Relaxed structures: Na4SnS4

A uniaxial stress strained Na4SnS4 along [110]. Positive strain is tensile. Indices refer to the conventional cell of the ordered crystal (P-421c). The atoms and the rest of the lattice relaxed, so that the only stress is the imposed one.

Na4SnS4 (P-421c), -2% uniaxial strain along [110], relaxed in PBE (VASP):
{"group": "Ccc2", "cell": {"a": 11.004, "b": 11.261, "c": 7.03}, "sites": [["Na", "8d", 0.0533, 0.1461, 0.4699], ["Na", "8d", 0.145, 0.4488, 0.5296], ["S", "8d", 0.0823, 0.3233, 0.19], ["S", "8d", 0.1769, 0.0839, 0.811], ["Sn", "4c", 0.25, 0.25, 0.9991]]}

Na4SnS4 (P-421c), -1% uniaxial strain along [110], relaxed in PBE (VASP):
{"group": "Ccc2", "cell": {"a": 11.116, "b": 11.242, "c": 7.013}, "sites": [["Na", "8d", 0.052, 0.1466, 0.4703], ["Na", "8d", 0.1461, 0.449, 0.5294], ["S", "8d", 0.0835, 0.3236, 0.1899], ["S", "8d", 0.1766, 0.0842, 0.8106], ["Sn", "4c", 0.25, 0.25, 0.9996]]}

Na4SnS4 (P-421c), +1% uniaxial strain along [110], relaxed in PBE (VASP):
{"group": "Ccc2", "cell": {"a": 11.217, "b": 11.341, "c": 6.979}, "sites": [["Na", "8d", 0.0506, 0.351, 0.4711], ["Na", "8d", 0.1482, 0.0497, 0.5288], ["S", "8d", 0.0851, 0.1756, 0.1901], ["S", "8d", 0.1758, 0.4141, 0.8103], ["Sn", "4c", 0.25, 0.25, 0.9995]]}

Na4SnS4 (P-421c), +2% uniaxial strain along [110], relaxed in PBE (VASP):
{"group": "Ccc2", "cell": {"a": 11.205, "b": 11.453, "c": 6.962}, "sites": [["Na", "8d", 0.0505, 0.3494, 0.4714], ["Na", "8d", 0.149, 0.0486, 0.5283], ["S", "8d", 0.0856, 0.1752, 0.1904], ["S", "8d", 0.1755, 0.4129, 0.8103], ["Sn", "4c", 0.25, 0.25, 0.9991]]}

Na4SnS4 (P-421c), +2% uniaxial strain along [110], other dimensions held, relaxed in PBE (VASP):
{"group": "Ccc2", "cell": {"a": 11.229, "b": 11.453, "c": 6.996}, "sites": [["Na", "8d", 0.0502, 0.3491, 0.4718], ["Na", "8d", 0.1494, 0.0485, 0.528], ["S", "8d", 0.086, 0.1753, 0.1901], ["S", "8d", 0.1756, 0.4126, 0.8105], ["Sn", "4c", 0.25, 0.25, 0.9992]]}
